Relaxed structures: Ge2STe

In Ge2STe, every Ge atom was replaced by Cd, Sn or Pb. Each began in the structure of Ge2STe, and the atoms and the lattice relaxed within its symmetry.

Cd2STe (Cm), unstable to distortion according to a learned potential, relaxed in PBEsol (VASP):
{"group": "Cm", "cell": {"a": 7.362, "b": 3.907, "c": 7.299, "beta": 113.3}, "sites": [["Cd", "2a", 0.0342, 0.5, 0.5046], ["Cd", "2a", 0.4635, 0.5, 0.9626], ["S", "2a", 0.1938, 0, 0.7642], ["Te", "2a", 0.2455, 0.5, 0.2475]]}
